Crystal record: TaSn2Pt2S10 (C2/m)

This crystal was modelled from TaSn2Pt2Se10 (C2/m; itself made from PtSe2 by substitution) by replacing Se by S.

The geometry is from r2SCAN+D3(BJ) (VASP, 450 eV cutoff) under symmetry constraints.

Computing times, on virtual CPUs of a shared Intel Xeon server
Method | k-points | One run
r2SCAN+D3(BJ) (VASP) | 8×6×8 | 5.8 min on 16 CPUs
SCAN+rVV10 (VASP) | 8×6×8 | 5.6 min on 16 CPUs
One run is the wall time to compute the 15-atom cell from scratch, at fixed geometry with those k-points, plus any analysis of its bands, orbitals and charges, which differs between methods.

A machine-learned potential finds that this structure, once disturbed, distorts and gains at least 7 meV per atom. The formation energy's elemental references include the S8 molecule. The density of states is a broadened average over interpolated bands, and can be 20% or more from the value at the Fermi level itself.

data_TaSn2Pt2S10
_symmetry_space_group_name_H-M 'C2/m'
_symmetry_Int_Tables_number 12
_cell_length_a 30.629
_cell_length_b 3.587
_cell_length_c 5.694
_cell_angle_alpha 90
_cell_angle_beta 90.29
_cell_angle_gamma 90
loop_
_atom_site_label
_atom_site_fract_x
_atom_site_fract_y
_atom_site_fract_z
S1 0.3729 0 0.2193
S2 0.1597 0 0.2539
S3 0.0327 0 0.7537
S4 0.5662 0 0.24
S5 0.2318 0 0.7435
Sn1 0.6985 0 0.0115
Ta1 0 0.5 0
Pt1 0.0975 0 0.0059

Method | Formation energy (eV/atom) | Volume per atom (Å³) | Density of states within 0.4 eV of E_F (states/eV per atom)
r2SCAN+D3(BJ) | −0.636 | 20.85 | 0.27

It has no band gap in r2SCAN+D3(BJ), and the states at the Fermi level are mainly Ta d, Pt d and S p.